Computed properties of Nb5VSi2 (P-4m2)

This crystal was derived from Nb3Si (Pm-3n) by replacing 16.7% of the Nb by V in an ordered pattern.

Method
We optimised the atoms and lattice with plane-wave PBEsol, keeping the symmetry. For comparison we relaxed it with the hybrid HSE06, the machine-learned potential MACE-MPA-0 and r2SCAN.

Computing times, on virtual CPUs of a shared AMD EPYC server
Method | k-points | One run
PBEsol | 7×7×7 | 28 s on 1 CPU
r2SCAN | 7×7×7 | 30 s on 1 CPU
HSE06 | 6×6×6 | 2.2 min on 4 CPUs
MACE-MPA-0 | n/a | under 1 s on 1 CPU
PBEsol+DMFT (w2dynamics) | 8×8×8 | not given
One run is the wall time to compute the 8-atom cell from scratch, at fixed geometry with those k-points, plus any analysis of its bands, orbitals and charges, which differs between methods. DMFT's k-points and times are for primitive cells, which can have fewer atoms, and one run covers its bands and all the iterations of its loop.

PBEsol: This metal's shear constants change too much with the k-mesh or smearing to give. HSE06 tends to make a metal's bands too wide and its moments too large, so a GGA is often nearer to measurement. The density of states is a broadened average over interpolated bands, and can be 20% or more from the value at the Fermi level itself.

Structure
data_Nb5VSi2
_symmetry_space_group_name_H-M 'P-4m2'
_symmetry_Int_Tables_number 115
_cell_length_a 5.013
_cell_length_b 5.013
_cell_length_c 4.981
_cell_angle_alpha 90
_cell_angle_beta 90
_cell_angle_gamma 90
loop_
_atom_site_label
_atom_site_fract_x
_atom_site_fract_y
_atom_site_fract_z
Si1 0 0.5 0.2484
V1 0 0 0
Nb1 0 0 0.5
Nb2 0.5 0.2476 0.2487

Stability
At 0 K, MACE-MPA-0 finds no imaginary vibration in a supercell of 64 atoms. Its PBEsol energy of mixing from Nb3Si and V3Si in the Pm-3n structure is +32 meV/atom.

Properties
Formation energy (eV/atom): PBEsol gives −0.403, HSE06 gives −0.435, MACE-MPA-0 gives −0.387, r2SCAN gives −0.391
Volume per atom (Å³): PBEsol gives 15.65, HSE06 gives 15.83, MACE-MPA-0 gives 16.16, r2SCAN gives 15.99
Bulk modulus (GPa): PBEsol gives 195, MACE-MPA-0 gives 185
Density of states within 0.4 eV of E_F (states/eV per atom): PBEsol gives 1.11, HSE06 gives 0.81, r2SCAN gives 1.07

It has no band gap in PBEsol, and the states at the Fermi level are mainly Nb d and V d. It has none in HSE06 either. Dynamical mean-field theory (PBEsol+DMFT in w2dynamics; U = 3 eV and J = 0.48 eV on Nb d; U = 4.9 eV and J = 0.64 eV on V d) describes the paramagnet at 600 K. Such results depend on U and J. The paramagnet is a Fermi liquid. It has a mass enhancement of 1.2 and no large unscreened d moment.